Crystal record: AgPd2Sn (P4mm)

This crystal was built from AgIn2Sn (Pmm2; itself made from In by substitution) by replacing In by Pd.

Our DFT code relaxed the cell in r2SCAN, with our DFT code's soft PAW datasets, plane waves to 500 eV, Gaussian smearing of 0.1 eV. A copy was also relaxed with the hybrid HSE06 (our DFT code) and PBEsol (our DFT code).

Computing times, on virtual CPUs of a shared AMD EPYC server
Method | k-points | One run
r2SCAN (our DFT code) | 11×11×4 | 36 s on 1 CPU
r2SCAN (VASP) | 11×11×4 | not given
PBEsol (our DFT code) | 11×11×4 | 21 s on 1 CPU
SCAN (VASP) | 11×11×4 | not given
r2SCAN-L (VASP) | 11×11×4 | not given
HSE06 (our DFT code) | 10×10×4 | 46 s on 4 CPUs
One run is the wall time to compute the 4-atom cell from scratch, at fixed geometry with those k-points, plus any analysis of its bands, orbitals and charges, which differs between methods.

The cell's proportions changed by 66% as it relaxed. A machine-learned potential finds that this structure, once disturbed, distorts and gains at least 24 meV per atom. The Fermi velocity is from interpolated bands, which at times puts it 10 to 20% too low. HSE06 tends to make a metal's bands too wide and its moments too large, so a GGA is often nearer to measurement. The density of states is a broadened average over interpolated bands, and can be 20% or more from the value at the Fermi level itself.

data_AgPd2Sn
_symmetry_space_group_name_H-M 'P4mm'
_symmetry_Int_Tables_number 99
_cell_length_a 3.512
_cell_length_b 3.512
_cell_length_c 5.646
_cell_angle_alpha 90
_cell_angle_beta 90
_cell_angle_gamma 90
loop_
_atom_site_label
_atom_site_fract_x
_atom_site_fract_y
_atom_site_fract_z
Ag1 0 0 0.5203
Pd1 0 0 0.0126
Pd2 0.5 0.5 0.7392
Sn1 0.5 0.5 0.2279

At 0 K, PBEsol finds it unstable against strain.

Property | Method and value
Formation energy (eV/atom) | r2SCAN gives −0.193, HSE06 gives −0.325, PBEsol gives −0.224
Volume per atom (Å³) | r2SCAN gives 17.42, HSE06 gives 17.46, PBEsol gives 16.90
Density of states at E_F (states/eV per atom) | r2SCAN gives 0.45, HSE06 gives 0.35, PBEsol gives 0.50
Highest phonon at Γ (cm⁻¹) | HSE06 gives 176, PBEsol gives 182
Mean Fermi velocity (10⁵ m/s) | r2SCAN gives 6.1, HSE06 gives 7.8, PBEsol gives 5.7

It has no band gap in r2SCAN. It has none in HSE06 either. With 15×15×6 k-points in place of 11×11×4, r2SCAN gives a mean Fermi velocity of 6.6 × 10⁵ m/s.